Relaxed structures: Cd5Zn2Se7

In Cd5Zn2Se7, one Se atom in 21 (site 1 of 7) was replaced by P, S or As. All runs used one cell of 42 atoms, in which the atoms and the lattice relaxed.

Cd5Zn2Se7 (Cm), relaxed in r2SCAN:
{"group": "Cm", "cell": {"a": 7.33, "b": 4.232, "c": 24.527, "beta": 95.72}, "sites": [["Cd", "2a", 0.0006, 0, 0.0019], ["Cd", "2a", 0.0684, 0.5, 0.7052], ["Cd", "2a", 0.1425, 0, 0.4276], ["Cd", "2a", 0.2167, 0.5, 0.1502], ["Cd", "2a", 0.2846, 0, 0.8536], ["Se", "2a", 0.0322, 0.5, 0.5966], ["Se", "2a", 0.1063, 0, 0.319], ["Se", "2a", 0.1806, 0.5, 0.0419], ["Se", "2a", 0.2485, 0, 0.7454], ["Se", "2a", 0.3225, 0.5, 0.4674], ["Se", "2a", 0.3966, 0, 0.1898], ["Se", "2a", 0.4646, 0.5, 0.8937], ["Zn", "2a", 0.3559, 0.5, 0.5677], ["Zn", "2a", 0.43, 0, 0.2901]]}

Cd5Zn2Se7 (Cm), relaxed in PBEsol:
{"group": "Cm", "cell": {"a": 7.276, "b": 4.201, "c": 24.319, "beta": 95.73}, "sites": [["Cd", "2a", 0.2154, 0.5, 0.1463], ["Cd", "2a", 0.2833, 0, 0.85], ["Cd", "2a", 0.3575, 0.5, 0.5724], ["Cd", "2a", 0.4316, 0, 0.2947], ["Cd", "2a", 0.4994, 0.5, 0.9982], ["Se", "2a", 0.0354, 0, 0.1064], ["Se", "2a", 0.1035, 0.5, 0.8104], ["Se", "2a", 0.1776, 0, 0.5327], ["Se", "2a", 0.2515, 0.5, 0.2546], ["Se", "2a", 0.3194, 0, 0.9582], ["Se", "2a", 0.3937, 0.5, 0.6811], ["Se", "2a", 0.4678, 0, 0.4033], ["Zn", "2a", 0.0699, 0.5, 0.7098], ["Zn", "2a", 0.144, 0, 0.432]]}

Cd5Zn2Se7 (started in Cm), relaxed in HISS:
{"group": "R3m", "cell": {"a": 4.222, "c": 72.9}, "sites": [["Cd", "3a", 0, 0, 0.2834], ["Cd", "3a", 0, 0, 0.4314], ["Cd", "3a", 0, 0, 0.7154], ["Cd", "3a", 0, 0, 0.8574], ["Cd", "3a", 0, 0, 0.9994], ["Se", "3a", 0, 0, 0.0355], ["Se", "3a", 0, 0, 0.1776], ["Se", "3a", 0, 0, 0.3195], ["Se", "3a", 0, 0, 0.4676], ["Se", "3a", 0, 0, 0.6037], ["Se", "3a", 0, 0, 0.7515], ["Se", "3a", 0, 0, 0.8936], ["Zn", "3a", 0, 0, 0.1441], ["Zn", "3a", 0, 0, 0.5701]]}

Cd5Zn2Se7 (started in Cm), relaxed in HSE06:
{"group": "R3m", "cell": {"a": 4.249, "c": 73.314}, "sites": [["Cd", "3a", 0, 0, 0.2834], ["Cd", "3a", 0, 0, 0.4313], ["Cd", "3a", 0, 0, 0.7153], ["Cd", "3a", 0, 0, 0.8574], ["Cd", "3a", 0, 0, 0.9994], ["Se", "3a", 0, 0, 0.0355], ["Se", "3a", 0, 0, 0.1776], ["Se", "3a", 0, 0, 0.3195], ["Se", "3a", 0, 0, 0.4676], ["Se", "3a", 0, 0, 0.6037], ["Se", "3a", 0, 0, 0.7515], ["Se", "3a", 0, 0, 0.8936], ["Zn", "3a", 0, 0, 0.144], ["Zn", "3a", 0, 0, 0.5701]]}

P substituting for Se (site 1 of 7) in Cd5Zn2Se7 (Cm), 1 in 21, relaxed in r2SCAN:
42
Lattice="6.3224 -3.6503 0.0002 6.3218 3.6492 0.0001 -2.1069 1.2164 24.4382" pbc="T T T"
Se -0.013 0.007 2.572
Se 4.227 0.007 2.573
Se 8.429 -0.015 2.573
Cd 4.199 -2.424 3.566
Cd 2.107 1.197 3.565
Cd 6.338 1.226 3.565
Se 4.213 -2.433 6.208
Se 2.107 1.215 6.208
Se 6.323 1.217 6.208
Cd 2.107 -1.217 7.206
Cd 6.322 -1.217 7.201
Cd 4.214 2.433 7.201
Se 2.107 -1.216 9.855
Se 6.322 -1.217 9.851
Se 4.214 2.433 9.851
Zn -0.001 0.001 10.566
Zn 4.215 0 10.566
Zn 8.429 -0.001 10.566
Se 0 0 13.013
Se 4.215 0 13.012
Se 8.43 -0.001 13.012
Cd 4.215 -2.433 14
Cd 2.108 1.216 14
Cd 6.322 1.216 14
Se 4.215 -2.433 16.646
Se 2.108 1.216 16.646
Se 6.323 1.215 16.646
Zn 2.107 -1.217 17.366
Zn 6.323 -1.219 17.366
Zn 4.216 2.433 17.365
Se 2.092 -1.208 19.807
Se 6.323 -1.236 19.807
Se 4.231 2.442 19.807
Cd 4.216 -0.001 20.781
Cd 8.43 -0.001 20.782
Cd 0.001 0 20.909
P 0.001 -0.001 23.396
Se 4.216 0 23.434
Se 8.43 -0.002 23.434
Cd -1.998 1.153 24.353
Cd 2 1.152 24.354
Cd 6.324 1.341 24.355

P substituting for Se (site 1 of 7) in Cd5Zn2Se7 (Cm), 1 in 21, relaxed in PBEsol:
42
Lattice="6.2764 -3.6237 0.0003 6.2755 3.6222 0.0001 -2.0913 1.2074 24.2227" pbc="T T T"
Se -0.015 0.008 2.547
Se 4.198 0.008 2.548
Se 8.368 -0.017 2.548
Cd 4.167 -2.406 3.53
Cd 2.091 1.187 3.529
Cd 6.294 1.218 3.529
Se 4.182 -2.415 6.151
Se 2.091 1.206 6.15
Se 6.277 1.208 6.15
Cd 2.092 -1.208 7.138
Cd 6.276 -1.208 7.132
Cd 4.183 2.415 7.131
Se 2.091 -1.207 9.765
Se 6.276 -1.208 9.761
Se 4.183 2.415 9.761
Zn -0.001 0.001 10.465
Zn 4.184 0 10.465
Zn 8.367 -0.002 10.465
Se 0 0 12.9
Se 4.184 0 12.9
Se 8.368 -0.001 12.9
Cd 4.184 -2.416 13.879
Cd 2.093 1.207 13.879
Cd 6.276 1.206 13.879
Se 4.185 -2.416 16.502
Se 2.093 1.207 16.502
Se 6.277 1.206 16.502
Zn 2.093 -1.208 17.212
Zn 6.277 -1.209 17.211
Zn 4.185 2.414 17.211
Se 2.077 -1.199 19.641
Se 6.277 -1.228 19.641
Se 4.201 2.424 19.641
Cd 4.185 -0.001 20.608
Cd 8.369 -0.002 20.608
Cd 0.001 -0.001 20.73
P 0.001 -0.001 23.196
Se 4.186 -0.001 23.235
Se 8.369 -0.003 23.235
Cd -1.983 1.145 24.134
Cd 1.987 1.143 24.136
Cd 6.279 1.33 24.136

P substituting for Se (site 1 of 7) in Cd5Zn2Se7 (Cm), 1 in 21, relaxed in HSE06:
42
Lattice="6.3453 -3.6634 0 6.3452 3.6633 0 -2.115 1.2211 24.4851" pbc="T T T"
Se -0.01 0.006 2.586
Se 4.24 0.006 2.586
Se 8.46 -0.011 2.586
Cd 4.217 -2.435 3.57
Cd 2.115 1.206 3.57
Cd 6.359 1.229 3.57
Se 4.229 -2.442 6.217
Se 2.115 1.22 6.217
Se 6.346 1.222 6.217
Cd 2.115 -1.221 7.204
Cd 6.345 -1.221 7.2
Cd 4.23 2.442 7.2
Se 2.115 -1.221 9.857
Se 6.345 -1.221 9.855
Se 4.23 2.442 9.855
Zn -0.001 0 10.582
Zn 4.231 0 10.582
Zn 8.46 -0.001 10.582
Se 0 0 13.045
Se 4.23 0 13.044
Se 8.46 0 13.044
Cd 4.23 -2.442 14.02
Cd 2.115 1.221 14.02
Cd 6.345 1.221 14.02
Se 4.23 -2.442 16.673
Se 2.116 1.221 16.673
Se 6.345 1.22 16.673
Zn 2.114 -1.221 17.402
Zn 6.345 -1.223 17.402
Zn 4.231 2.443 17.402
Se 2.101 -1.213 19.863
Se 6.346 -1.238 19.863
Se 4.245 2.45 19.863
Cd 4.231 0 20.82
Cd 8.461 0 20.82
Cd 0 0 20.944
P 0 0 23.444
Se 4.231 0 23.486
Se 8.461 0 23.486
Cd -2.009 1.16 24.412
Cd 2.01 1.16 24.412
Cd 6.346 1.343 24.412

S substituting for Se (site 1 of 7) in Cd5Zn2Se7 (Cm), 1 in 21, relaxed in r2SCAN:
42
Lattice="6.3358 -3.658 -0.0002 6.3358 3.658 -0.0001 -2.1126 1.2197 24.3504" pbc="T T T"
Se 0.006 -0.004 2.554
Se 4.217 -0.004 2.554
Se 8.448 0.008 2.554
Cd 4.227 -2.441 3.538
Cd 2.112 1.224 3.538
Cd 6.332 1.217 3.538
Se 4.226 -2.44 6.179
Se 2.112 1.222 6.179
Se 6.334 1.218 6.179
Cd 2.112 -1.219 7.162
Cd 6.336 -1.22 7.169
Cd 4.224 2.439 7.169
Se 2.111 -1.219 9.814
Se 6.335 -1.219 9.819
Se 4.224 2.439 9.819
Zn 0.001 0 10.528
Zn 4.223 0 10.526
Zn 8.447 0.001 10.525
Se 0 0 12.976
Se 4.223 0 12.973
Se 8.447 0.001 12.973
Cd 4.223 -2.438 13.952
Cd 2.113 1.221 13.952
Cd 6.335 1.218 13.952
Se 4.219 -2.436 16.602
Se 2.116 1.223 16.602
Se 6.335 1.214 16.602
Zn 2.103 -1.214 17.312
Zn 6.335 -1.229 17.312
Zn 4.232 2.444 17.312
Se 2.095 -1.209 19.759
Se 6.335 -1.238 19.759
Se 4.24 2.449 19.759
Cd 4.223 0 20.701
Cd 8.447 0 20.701
Cd -0.001 0 20.796
S -0.001 0 23.339
Se 4.223 0 23.339
Se 8.447 0 23.339
Cd -2.051 1.184 24.261
Cd 2.05 1.184 24.261
Cd 6.335 1.29 24.261

S substituting for Se (site 1 of 7) in Cd5Zn2Se7 (Cm), 1 in 21, relaxed in PBEsol:
42
Lattice="6.2889 -3.6309 -0.0004 6.289 3.631 -0.0002 -2.0974 1.2109 24.1423" pbc="T T T"
Se 0.006 -0.004 2.533
Se 4.186 -0.004 2.533
Se 8.385 0.007 2.533
Cd 4.196 -2.422 3.506
Cd 2.096 1.214 3.506
Cd 6.286 1.208 3.506
Se 4.195 -2.422 6.124
Se 2.096 1.213 6.125
Se 6.287 1.209 6.124
Cd 2.096 -1.21 7.096
Cd 6.289 -1.211 7.104
Cd 4.193 2.421 7.104
Se 2.095 -1.21 9.727
Se 6.288 -1.21 9.732
Se 4.192 2.421 9.732
Zn 0 0 10.43
Zn 4.191 0 10.427
Zn 8.385 0.001 10.427
Se 0 0 12.867
Se 4.192 0 12.864
Se 8.385 0.001 12.863
Cd 4.191 -2.42 13.833
Cd 2.097 1.212 13.833
Cd 6.288 1.209 13.833
Se 4.187 -2.417 16.462
Se 2.1 1.214 16.462
Se 6.288 1.205 16.462
Zn 2.087 -1.205 17.16
Zn 6.288 -1.219 17.16
Zn 4.2 2.426 17.161
Se 2.078 -1.2 19.597
Se 6.288 -1.229 19.597
Se 4.208 2.431 19.597
Cd 4.192 0.001 20.53
Cd 8.384 0.001 20.529
Cd -0.001 0.001 20.624
S -0.001 0.001 23.144
Se 4.192 0.001 23.145
Se 8.384 0.001 23.145
Cd -2.035 1.175 24.054
Cd 2.033 1.175 24.053
Cd 6.288 1.283 24.053

S substituting for Se (site 1 of 7) in Cd5Zn2Se7 (Cm), 1 in 21, relaxed in HISS:
42
Lattice="6.3196 -3.6486 -0.0001 6.3196 3.6486 0 -2.1067 1.2163 24.2436" pbc="T T T"
Se 0.007 -0.004 2.547
Se 4.206 -0.004 2.546
Se 8.426 0.008 2.546
Cd 4.217 -2.435 3.515
Cd 2.107 1.221 3.515
Cd 6.316 1.214 3.515
Se 4.215 -2.433 6.147
Se 2.107 1.219 6.148
Se 6.318 1.215 6.147
Cd 2.106 -1.216 7.116
Cd 6.32 -1.216 7.122
Cd 4.213 2.433 7.122
Se 2.106 -1.216 9.757
Se 6.319 -1.216 9.761
Se 4.213 2.433 9.761
Zn 0.001 0 10.478
Zn 4.212 0 10.476
Zn 8.426 0.001 10.476
Se 0 0 12.926
Se 4.213 0 12.923
Se 8.426 0 12.923
Cd 4.212 -2.432 13.886
Cd 2.107 1.217 13.886
Cd 6.319 1.215 13.886
Se 4.208 -2.43 16.526
Se 2.111 1.219 16.526
Se 6.319 1.211 16.526
Zn 2.098 -1.211 17.243
Zn 6.319 -1.226 17.243
Zn 4.221 2.437 17.244
Se 2.091 -1.207 19.691
Se 6.319 -1.234 19.691
Se 4.229 2.442 19.691
Cd 4.213 0 20.618
Cd 8.426 0 20.618
Cd 0 0 20.71
S 0 0 23.246
Se 4.213 0 23.247
Se 8.426 0 23.247
Cd -2.046 1.181 24.155
Cd 2.046 1.181 24.155
Cd 6.319 1.287 24.155

S substituting for Se (site 1 of 7) in Cd5Zn2Se7 (Cm), 1 in 21, relaxed in HSE06:
42
Lattice="6.3601 -3.672 0 6.36 3.6719 0 -2.1201 1.2241 24.3812" pbc="T T T"
Se 0.007 -0.004 2.562
Se 4.233 -0.004 2.562
Se 8.48 0.008 2.562
Cd 4.244 -2.45 3.534
Cd 2.12 1.228 3.534
Cd 6.357 1.222 3.534
Se 4.242 -2.449 6.182
Se 2.12 1.226 6.182
Se 6.358 1.223 6.182
Cd 2.12 -1.224 7.153
Cd 6.36 -1.224 7.16
Cd 4.24 2.448 7.16
Se 2.12 -1.224 9.811
Se 6.36 -1.224 9.815
Se 4.24 2.448 9.815
Zn 0.001 0 10.536
Zn 4.239 0 10.534
Zn 8.48 0.001 10.534
Se 0 0 13
Se 4.24 0 12.997
Se 8.48 0 12.997
Cd 4.239 -2.448 13.964
Cd 2.121 1.225 13.964
Cd 6.36 1.223 13.964
Se 4.235 -2.445 16.62
Se 2.124 1.227 16.62
Se 6.36 1.219 16.62
Zn 2.111 -1.219 17.342
Zn 6.36 -1.234 17.342
Zn 4.248 2.453 17.342
Se 2.104 -1.215 19.806
Se 6.36 -1.242 19.806
Se 4.256 2.457 19.806
Cd 4.24 0 20.737
Cd 8.48 0 20.737
Cd 0 0 20.829
S 0 0 23.38
Se 4.24 0 23.381
Se 8.48 0 23.381
Cd -2.059 1.189 24.293
Cd 2.059 1.189 24.292
Cd 6.36 1.295 24.292

As substituting for Se (site 1 of 7) in Cd5Zn2Se7 (Cm), 1 in 21, relaxed in r2SCAN:
42
Lattice="6.3306 -3.655 0 6.3301 3.6541 0 -2.1103 1.2184 24.5048" pbc="T T T"
Se -0.016 0.009 2.612
Se 4.236 0.008 2.613
Se 8.441 -0.018 2.613
Cd 4.203 -2.427 3.604
Cd 2.11 1.198 3.602
Cd 6.348 1.228 3.602
Se 4.218 -2.435 6.245
Se 2.109 1.216 6.244
Se 6.332 1.22 6.244
Cd 2.11 -1.218 7.243
Cd 6.33 -1.218 7.233
Cd 4.22 2.436 7.233
Se 2.11 -1.218 9.889
Se 6.33 -1.218 9.883
Se 4.219 2.436 9.883
Zn -0.002 0.001 10.596
Zn 4.221 0.001 10.598
Zn 8.44 -0.002 10.598
Se -0.001 0 13.042
Se 4.22 0 13.043
Se 8.44 -0.001 13.043
Cd 4.221 -2.437 14.026
Cd 2.109 1.217 14.026
Cd 6.331 1.219 14.026
Se 4.223 -2.438 16.673
Se 2.107 1.216 16.673
Se 6.33 1.221 16.673
Zn 2.115 -1.221 17.389
Zn 6.33 -1.213 17.388
Zn 4.215 2.433 17.388
Se 2.11 -1.218 19.832
Se 6.331 -1.219 19.832
Se 4.221 2.436 19.832
Cd 4.221 -0.001 20.822
Cd 8.441 -0.001 20.822
Cd 0 0 20.865
As -0.001 0.001 23.437
Se 4.222 0 23.486
Se 8.441 -0.002 23.486
Cd -2.053 1.185 24.466
Cd 2.053 1.182 24.466
Cd 6.333 1.286 24.466

As substituting for Se (site 1 of 7) in Cd5Zn2Se7 (Cm), 1 in 21, relaxed in PBEsol:
42
Lattice="6.2839 -3.628 0 6.2833 3.627 0 -2.0945 1.2093 24.2923" pbc="T T T"
Se -0.017 0.01 2.588
Se 4.206 0.009 2.589
Se 8.378 -0.02 2.589
Cd 4.171 -2.408 3.568
Cd 2.094 1.187 3.568
Cd 6.302 1.22 3.568
Se 4.186 -2.417 6.187
Se 2.094 1.206 6.187
Se 6.286 1.211 6.187
Cd 2.094 -1.209 7.175
Cd 6.283 -1.209 7.164
Cd 4.188 2.418 7.164
Se 2.094 -1.209 9.801
Se 6.283 -1.209 9.794
Se 4.188 2.418 9.794
Zn -0.002 0.001 10.496
Zn 4.19 0.001 10.498
Zn 8.378 -0.002 10.498
Se 0 0 12.93
Se 4.189 0 12.933
Se 8.378 -0.001 12.933
Cd 4.19 -2.419 13.906
Cd 2.094 1.208 13.906
Cd 6.284 1.21 13.906
Se 4.193 -2.421 16.531
Se 2.091 1.206 16.531
Se 6.284 1.213 16.531
Zn 2.101 -1.213 17.236
Zn 6.284 -1.203 17.236
Zn 4.183 2.414 17.236
Se 2.095 -1.21 19.668
Se 6.284 -1.21 19.668
Se 4.189 2.418 19.668
Cd 0 0 20.684
Cd 4.19 0 20.652
Cd 8.378 -0.001 20.652
As 0.001 -0.001 23.236
Se 4.19 0 23.289
Se 8.378 -0.002 23.289
Cd -2.037 1.176 24.252
Cd 2.039 1.175 24.254
Cd 6.285 1.273 24.254

As substituting for Se (site 1 of 7) in Cd5Zn2Se7 (Cm), 1 in 21, relaxed in HSE06:
42
Lattice="6.3539 -3.6684 0 6.3537 3.6681 0 -2.118 1.2229 24.5479" pbc="T T T"
Se -0.013 0.007 2.625
Se 4.248 0.007 2.625
Se 8.472 -0.015 2.625
Cd 4.222 -2.437 3.606
Cd 2.118 1.207 3.605
Cd 6.368 1.23 3.605
Se 4.234 -2.444 6.252
Se 2.118 1.221 6.251
Se 6.355 1.224 6.251
Cd 2.118 -1.223 7.237
Cd 6.354 -1.223 7.229
Cd 4.236 2.445 7.229
Se 2.118 -1.223 9.889
Se 6.354 -1.223 9.884
Se 4.235 2.445 9.884
Zn -0.001 0.001 10.61
Zn 4.237 0.001 10.611
Zn 8.472 -0.001 10.611
Se 0 0 13.072
Se 4.236 0 13.073
Se 8.472 -0.001 13.073
Cd 4.236 -2.446 14.045
Cd 2.117 1.222 14.045
Cd 6.354 1.223 14.045
Se 4.239 -2.447 16.698
Se 2.115 1.221 16.698
Se 6.354 1.226 16.698
Zn 2.123 -1.226 17.424
Zn 6.354 -1.217 17.424
Zn 4.231 2.442 17.424
Se 2.119 -1.223 19.886
Se 6.354 -1.222 19.885
Se 4.235 2.445 19.885
Cd 0 0 20.897
Cd 4.236 0 20.859
Cd 8.472 0 20.859
As -0.002 0.001 23.482
Se 4.237 0 23.537
Se 8.472 -0.001 23.537
Cd -2.066 1.193 24.522
Cd 2.064 1.19 24.52
Cd 6.355 1.285 24.52
